Relaxed structures: AuAg

In AuAg, every Ag atom was replaced by Cu or Cd. Each began in the structure of AuAg, and the atoms and the lattice relaxed within its symmetry.

AuAg (R-3m), relaxed in r2SCAN (VASP):
{"group": "R-3m", "cell": {"a": 2.921, "c": 14.141}, "sites": [["Ag", "3a", 0, 0, 0], ["Au", "3b", 0, 0, 0.5]]}

AuAg (R-3m), relaxed in LDA (GPAW):
{"group": "R-3m", "cell": {"a": 2.865, "c": 13.885}, "sites": [["Ag", "3a", 0, 0, 0], ["Au", "3b", 0, 0, 0.5]]}

AuAg (R-3m), relaxed in SCAN+rVV10 (VASP):
{"group": "R-3m", "cell": {"a": 2.882, "c": 14.048}, "sites": [["Ag", "3a", 0, 0, 0], ["Au", "3b", 0, 0, 0.5]]}

AuAg (R-3m), relaxed in LAK (VASP):
{"group": "R-3m", "cell": {"a": 3.026, "c": 14.55}, "sites": [["Ag", "3a", 0, 0, 0], ["Au", "3b", 0, 0, 0.5]]}

AuCu (R-3m), relaxed in r2SCAN (VASP):
{"group": "R-3m", "cell": {"a": 2.856, "c": 12.64}, "sites": [["Au", "3b", 0, 0, 0.5], ["Cu", "3a", 0, 0, 0]]}

AuCu (R-3m), relaxed in LDA (GPAW):
{"group": "R-3m", "cell": {"a": 2.82, "c": 12.471}, "sites": [["Au", "3b", 0, 0, 0.5], ["Cu", "3a", 0, 0, 0]]}

AuCu (R-3m), relaxed in SCAN+rVV10 (VASP):
{"group": "R-3m", "cell": {"a": 2.83, "c": 12.44}, "sites": [["Au", "3b", 0, 0, 0.5], ["Cu", "3a", 0, 0, 0]]}

AuCu (R-3m), relaxed in LAK (VASP):
{"group": "R-3m", "cell": {"a": 2.93, "c": 12.916}, "sites": [["Au", "3b", 0, 0, 0.5], ["Cu", "3a", 0, 0, 0]]}

AuCd (R-3m), relaxed in r2SCAN (VASP) (doubtful: two programs disagree under PBEsol):
{"group": "R-3m", "cell": {"a": 3.06, "c": 14.035}, "sites": [["Au", "3b", 0, 0, 0.5], ["Cd", "3a", 0, 0, 0]]}

AuCd (R-3m), relaxed in PBEsol (Quantum ESPRESSO) (doubtful: two programs disagree under PBEsol):
{"group": "R-3m", "cell": {"a": 2.996, "c": 14.029}, "sites": [["Au", "3b", 0, 0, 0.5], ["Cd", "3a", 0, 0, 0]]}

AuCd (R-3m), relaxed in LDA (GPAW):
{"group": "R-3m", "cell": {"a": 2.975, "c": 13.847}, "sites": [["Au", "3b", 0, 0, 0.5], ["Cd", "3a", 0, 0, 0]]}

AuCd (R-3m), relaxed in SCAN+rVV10 (VASP):
{"group": "R-3m", "cell": {"a": 3.03, "c": 13.824}, "sites": [["Au", "3b", 0, 0, 0.5], ["Cd", "3a", 0, 0, 0]]}

AuCd (R-3m), held on the lattice of AuAg, relaxed in r2SCAN (VASP):
{"group": "R-3m", "cell": {"a": 2.921, "c": 14.142}, "sites": [["Au", "3b", 0, 0, 0.5], ["Cd", "3a", 0, 0, 0]]}

AuCd (R-3m), held on the lattice of AuAg, relaxed in PBEsol (Quantum ESPRESSO):
{"group": "R-3m", "cell": {"a": 2.88, "c": 14.02}, "sites": [["Au", "3b", 0, 0, 0.5], ["Cd", "3a", 0, 0, 0]]}

AuCd (R-3m), held on the lattice of AuAg, relaxed in LDA (GPAW):
{"group": "R-3m", "cell": {"a": 2.865, "c": 13.884}, "sites": [["Au", "3b", 0, 0, 0.5], ["Cd", "3a", 0, 0, 0]]}

AuCd (R-3m), held on the lattice of AuAg, relaxed in SCAN+rVV10 (VASP):
{"group": "R-3m", "cell": {"a": 2.882, "c": 14.048}, "sites": [["Au", "3b", 0, 0, 0.5], ["Cd", "3a", 0, 0, 0]]}

AuCd (R-3m), held on the lattice of AuAg, relaxed in LAK (VASP):
{"group": "R-3m", "cell": {"a": 3.026, "c": 14.55}, "sites": [["Au", "3b", 0, 0, 0.5], ["Cd", "3a", 0, 0, 0]]}
